Relaxed structures: BaSrHfTiO6

Biaxial strain was applied to BaSrHfTiO6 in the (001) plane. Positive strain is tensile. Indices refer to the conventional cell of the ordered crystal (Pmmm). On the tetragonal axes of the simpler crystal in which Hf and Ti aren't told apart, (001) is of the type {100}. The atoms and the rest of the lattice relaxed, so that the only stress is the imposed one.

BaSrHfTiO6 (Pmmm), -0.5% biaxial strain in the (001) plane, relaxed in PBE (GPAW):
{"group": "Pmmm", "cell": {"a": 4.089, "b": 5.735, "c": 5.785}, "sites": [["Ba", "1b", 0.5, 0, 0], ["Hf", "1e", 0, 0.5, 0], ["O", "1d", 0.5, 0, 0.5], ["O", "1f", 0.5, 0.5, 0], ["O", "4u", 0, 0.2464, 0.2604], ["Sr", "1h", 0.5, 0.5, 0.5], ["Ti", "1c", 0, 0, 0.5]]}

BaSrHfTiO6 (Pmmm), +0.5% biaxial strain in the (001) plane, relaxed in PBE (GPAW):
{"group": "Pmmm", "cell": {"a": 4.13, "b": 5.749, "c": 5.793}, "sites": [["Ba", "1h", 0.5, 0.5, 0.5], ["Hf", "1e", 0, 0.5, 0], ["O", "1d", 0.5, 0, 0.5], ["O", "1f", 0.5, 0.5, 0], ["O", "4u", 0, 0.24, 0.254], ["Sr", "1b", 0.5, 0, 0], ["Ti", "1c", 0, 0, 0.5]]}

BaSrHfTiO6 (Pmmm), +1% biaxial strain in the (001) plane, relaxed in PBE (GPAW):
{"group": "Pmmm", "cell": {"a": 4.15, "b": 5.731, "c": 5.822}, "sites": [["Ba", "1h", 0.5, 0.5, 0.5], ["Hf", "1e", 0, 0.5, 0], ["O", "1d", 0.5, 0, 0.5], ["O", "1f", 0.5, 0.5, 0], ["O", "4u", 0, 0.2402, 0.2542], ["Sr", "1b", 0.5, 0, 0], ["Ti", "1c", 0, 0, 0.5]]}

BaSrHfTiO6 (Pmmm), +1% biaxial strain in the (001) plane, other dimensions held, relaxed in PBE (GPAW):
{"group": "Pmmm", "cell": {"a": 4.15, "b": 5.767, "c": 5.822}, "sites": [["Ba", "1h", 0.5, 0.5, 0.5], ["Hf", "1e", 0, 0.5, 0], ["O", "1d", 0.5, 0, 0.5], ["O", "1f", 0.5, 0.5, 0], ["O", "4u", 0, 0.2402, 0.254], ["Sr", "1b", 0.5, 0, 0], ["Ti", "1c", 0, 0, 0.5]]}
